Relaxed structures: Nb2SnO6

In Nb2SnO6, every Sn atom was replaced by Ti, Ge, Hf or Pb. Each began in the structure of Nb2SnO6, and the atoms and the lattice relaxed within its symmetry.

Nb2TiO6 (C2/c), relaxed in PBEsol (VASP):
{"group": "C2/c", "cell": {"a": 15.454, "b": 5.03, "c": 5.251, "beta": 107.48}, "sites": [["Nb", "8f", 0.1792, 0.3107, 0.1946], ["O", "8f", 0.0689, 0.0942, 0.1239], ["O", "8f", 0.1034, 0.4164, 0.8177], ["O", "8f", 0.2269, 0.0055, 0.9778], ["Ti", "4e", 0, 0.1689, 0.75]]}

Nb2GeO6 (C2/c), relaxed in PBEsol (VASP):
{"group": "C2/c", "cell": {"a": 16.77, "b": 4.873, "c": 5.52, "beta": 90.79}, "sites": [["Ge", "4e", 0, 0.3128, 0.25], ["Nb", "8f", 0.1684, 0.2572, 0.6742], ["O", "8f", 0.0686, 0.4199, 0.5951], ["O", "8f", 0.1415, 0.0406, 0.932], ["O", "8f", 0.2186, 0.4366, 0.3495]]}

Nb2HfO6 (C2/c), relaxed in PBEsol (VASP):
{"group": "C2/c", "cell": {"a": 16.048, "b": 4.75, "c": 5.616, "beta": 96.49}, "sites": [["Hf", "4e", 0, 0.3064, 0.25], ["Nb", "8f", 0.1755, 0.2213, 0.6013], ["O", "8f", 0.0691, 0.4426, 0.568], ["O", "8f", 0.1071, 0.0323, 0.3216], ["O", "8f", 0.2112, 0.4895, 0.8633]]}

Nb2PbO6 (C2/c), relaxed in PBEsol (VASP):
{"group": "C2/c", "cell": {"a": 17.109, "b": 4.902, "c": 5.598, "beta": 90.9}, "sites": [["Nb", "8f", 0.1705, 0.2594, 0.6772], ["O", "8f", 0.0744, 0.4126, 0.5973], ["O", "8f", 0.1417, 0.0372, 0.9284], ["O", "8f", 0.2199, 0.4423, 0.3555], ["Pb", "4e", 0, 0.2429, 0.25]]}

Nb2GeO6 (C2/c), held on the lattice of Nb2SnO6, relaxed in r2SCAN (VASP):
{"group": "C2/c", "cell": {"a": 17.174, "b": 4.889, "c": 5.586, "beta": 91.4}, "sites": [["Ge", "4e", 0, 0.3224, 0.25], ["Nb", "8f", 0.1688, 0.2582, 0.6728], ["O", "8f", 0.0694, 0.4185, 0.6023], ["O", "8f", 0.1443, 0.0383, 0.9248], ["O", "8f", 0.2184, 0.4401, 0.3496]]}

Nb2GeO6 (C2/c), held on the lattice of Nb2SnO6, relaxed in PBEsol (VASP):
{"group": "C2/c", "cell": {"a": 17.114, "b": 4.866, "c": 5.56, "beta": 91.48}, "sites": [["Ge", "4e", 0, 0.3193, 0.25], ["Nb", "8f", 0.169, 0.2585, 0.6686], ["O", "8f", 0.0694, 0.4189, 0.5972], ["O", "8f", 0.1438, 0.0356, 0.9214], ["O", "8f", 0.2188, 0.44, 0.3498]]}
